Relaxed structures: LiScS2

In LiScS2, every S atom was replaced by Se or Te. Each began in the structure of LiScS2, and the atoms and the lattice relaxed within its symmetry.

LiScS2 (P-3m1), relaxed in rSCAN (GPAW):
{"group": "P-3m1", "cell": {"a": 3.65, "c": 6.252}, "sites": [["Li", "1a", 0, 0, 0], ["S", "2d", "1/3", "2/3", 0.2623], ["Sc", "1b", 0, 0, 0.5]]}

LiScSe2 (P-3m1), relaxed in PBEsol (Quantum ESPRESSO):
{"group": "P-3m1", "cell": {"a": 3.775, "c": 6.427}, "sites": [["Li", "1a", 0, 0, 0], ["Sc", "1b", 0, 0, 0.5], ["Se", "2d", "1/3", "2/3", 0.2556]]}

LiScSe2 (P-3m1), relaxed in rSCAN (GPAW):
{"group": "P-3m1", "cell": {"a": 3.823, "c": 6.524}, "sites": [["Li", "1a", 0, 0, 0], ["Sc", "1b", 0, 0, 0.5], ["Se", "2d", "1/3", "2/3", 0.2598]]}

LiScTe2 (P-3m1), relaxed in rSCAN (GPAW):
{"group": "P-3m1", "cell": {"a": 4.145, "c": 6.986}, "sites": [["Li", "1a", 0, 0, 0], ["Sc", "1b", 0, 0, 0.5], ["Te", "2d", "1/3", "2/3", 0.2571]]}

LiScSe2 (P-3m1), held on the lattice of LiScS2, relaxed in r2SCAN (VASP):
{"group": "P-3m1", "cell": {"a": 3.654, "c": 6.235}, "sites": [["Li", "1a", 0, 0, 0], ["Sc", "1b", 0, 0, 0.5], ["Se", "2d", "1/3", "2/3", 0.245]]}

LiScSe2 (P-3m1), held on the lattice of LiScS2, relaxed in PBEsol (Quantum ESPRESSO):
{"group": "P-3m1", "cell": {"a": 3.606, "c": 6.169}, "sites": [["Li", "1a", 0, 0, 0], ["Sc", "1b", 0, 0, 0.5], ["Se", "2d", "1/3", "2/3", 0.2425]]}

LiScSe2 (P-3m1), held on the lattice of LiScS2, relaxed in rSCAN (GPAW):
{"group": "P-3m1", "cell": {"a": 3.65, "c": 6.252}, "sites": [["Li", "1a", 0, 0, 0], ["Sc", "1b", 0, 0, 0.5], ["Se", "2d", "1/3", "2/3", 0.2466]]}
